Relaxed structures: Rh3Si2

In Rh3Si2, one Rh atom in 18 (12-fold site) was replaced by Fe, Co or Pt. All runs used one cell of 30 atoms, in which the atoms and the lattice relaxed.

Rh3Si2 (P-3m1), relaxed in r2SCAN:
{"group": "P-3m1", "cell": {"a": 3.966, "c": 5.06}, "sites": [["Rh", "1a", 0, 0, 0], ["Rh", "2d", "1/3", "2/3", 0.6736], ["Si", "2d", "1/3", "2/3", 0.1989]]}

Fe substituting for Rh (12-fold site) in Rh3Si2 (P-3m1), 1 in 18, spin-polarized, relaxed in r2SCAN:
{"group": "P-31m", "cell": {"a": 6.867, "c": 10.073}, "sites": [["Fe", "1a", 0, 0, 0], ["Rh", "1b", 0, 0, 0.5], ["Rh", "2c", "1/3", "2/3", 0], ["Rh", "2d", "1/3", "2/3", 0.5], ["Rh", "6k", 0, 0.3321, 0.8392], ["Rh", "6k", 0, 0.3327, 0.3357], ["Si", "6k", 0, 0.3309, 0.097], ["Si", "6k", 0, 0.3338, 0.5995]]}

Fe substituting for Rh (12-fold site) in Rh3Si2 (P-3m1), 1 in 18, spin-polarized, relaxed in PBEsol:
{"group": "P-31m", "cell": {"a": 6.839, "c": 10.042}, "sites": [["Fe", "1a", 0, 0, 0], ["Rh", "1b", 0, 0, 0.5], ["Rh", "2c", "1/3", "2/3", 0], ["Rh", "2d", "1/3", "2/3", 0.5], ["Rh", "6k", 0, 0.3331, 0.3352], ["Rh", "6k", 0, 0.3334, 0.8386], ["Si", "6k", 0, 0.328, 0.0958], ["Si", "6k", 0, 0.3334, 0.5994]]}

Co substituting for Rh (12-fold site) in Rh3Si2 (P-3m1), 1 in 18, relaxed in r2SCAN:
{"group": "P-31m", "cell": {"a": 6.848, "c": 10.078}, "sites": [["Co", "1a", 0, 0, 0], ["Rh", "1b", 0, 0, 0.5], ["Rh", "2c", "1/3", "2/3", 0], ["Rh", "2d", "1/3", "2/3", 0.5], ["Rh", "6k", 0, 0.3323, 0.8391], ["Rh", "6k", 0, 0.3333, 0.335], ["Si", "6k", 0, 0.3275, 0.0955], ["Si", "6k", 0, 0.3334, 0.5998]]}

Co substituting for Rh (12-fold site) in Rh3Si2 (P-3m1), 1 in 18, relaxed in PBEsol:
{"group": "P-31m", "cell": {"a": 6.829, "c": 10.048}, "sites": [["Co", "1a", 0, 0, 0], ["Rh", "1b", 0, 0, 0.5], ["Rh", "2c", "1/3", "2/3", 0], ["Rh", "2d", "1/3", "2/3", 0.5], ["Rh", "6k", 0, 0.3328, 0.8386], ["Rh", "6k", 0, 0.3333, 0.3348], ["Si", "6k", 0, 0.3274, 0.0953], ["Si", "6k", 0, 0.3334, 0.5995]]}

Pt substituting for Rh (12-fold site) in Rh3Si2 (P-3m1), 1 in 18, relaxed in r2SCAN:
{"group": "P-31m", "cell": {"a": 6.88, "c": 10.146}, "sites": [["Pt", "1a", 0, 0, 0], ["Rh", "1b", 0, 0, 0.5], ["Rh", "2c", "1/3", "2/3", 0], ["Rh", "2d", "1/3", "2/3", 0.5], ["Rh", "6k", 0, 0.3294, 0.8368], ["Rh", "6k", 0, 0.334, 0.3373], ["Si", "6k", 0, 0.3331, 0.5994], ["Si", "6k", 0, 0.3402, 0.1022]]}

Pt substituting for Rh (12-fold site) in Rh3Si2 (P-3m1), 1 in 18, relaxed in PBEsol:
{"group": "P-31m", "cell": {"a": 6.864, "c": 10.101}, "sites": [["Pt", "1a", 0, 0, 0], ["Rh", "1b", 0, 0, 0.5], ["Rh", "2c", "1/3", "2/3", 0], ["Rh", "2d", "1/3", "2/3", 0.5], ["Rh", "6k", 0, 0.3292, 0.8368], ["Rh", "6k", 0, 0.3339, 0.3372], ["Si", "6k", 0, 0.3331, 0.599], ["Si", "6k", 0, 0.3403, 0.1016]]}
